Sn2Ge5C (Pm)

Sn2Ge5C was modelled from Sn2Ge5Si (Pm; itself made from Ge by substitution) by replacing Si by C.

PBEsol: plane-wave DFT (GPAW), gave the structure
PET-OMAD-S: machine-learned potential, relaxed for itself

Computing times, on virtual CPUs of a shared server
Method | k-points | One run
PBEsol (GPAW) | 4×8×2 | 4.3 min on 8 CPUs
r2SCAN (VASP) | 4×8×2 | not given
PET-OMAD-S | n/a | under 1 s on 1 CPU
One run is the wall time to compute the 16-atom cell from scratch, at fixed geometry with those k-points, plus any analysis of its bands, orbitals and charges, which differs between methods.

A machine-learned potential finds that this structure, once disturbed, distorts and gains at least 231 meV per atom. The density of states is a broadened average over interpolated bands, and can be 20% or more from the value at the Fermi level itself. The formation energy's elemental references include diamond-cubic C.

The crystal is monoclinic (Pm). Its primitive cell in POSCAR format:
Sn2Ge5C
1.0
6.8902 0 -0.0038
0 4.0184 0
-0.0229 0 13.1208
C Ge Sn
2 10 4
Direct
0.5489 0.5 0.6078
0.6627 0 0.6422
0.9987 0 0.4117
0.951 0 0.595
0.9551 0 0.906
0.9843 0 0.0933
0.3346 0 0.3563
0.3239 0 0.162
0.4981 0.5 0.1007
0.8486 0.5 0.3446
0.6583 0 0.7965
0.8293 0.5 0.1612
0.213 0.5 0.638
0.1485 0.5 0.8437
0.5208 0.5 0.4399
0.5243 0.5 0.901

Property | Method and value
Formation energy (eV/atom) | PBEsol gives 0.528, PET-OMAD-S gives 0.504
Volume per atom (Å³) | PBEsol gives 22.71, PET-OMAD-S gives 22.64
Density of states within 0.4 eV of E_F (states/eV per atom) | PBEsol gives 0.25

It has no band gap in PBEsol, and the states at the Fermi level are mainly Ge p and Sn p.

At 0 K, PET-OMAD-S finds it unstable, with imaginary vibration at the zone centre (down to 522i cm⁻¹). In PBEsol it is unstable against its elements.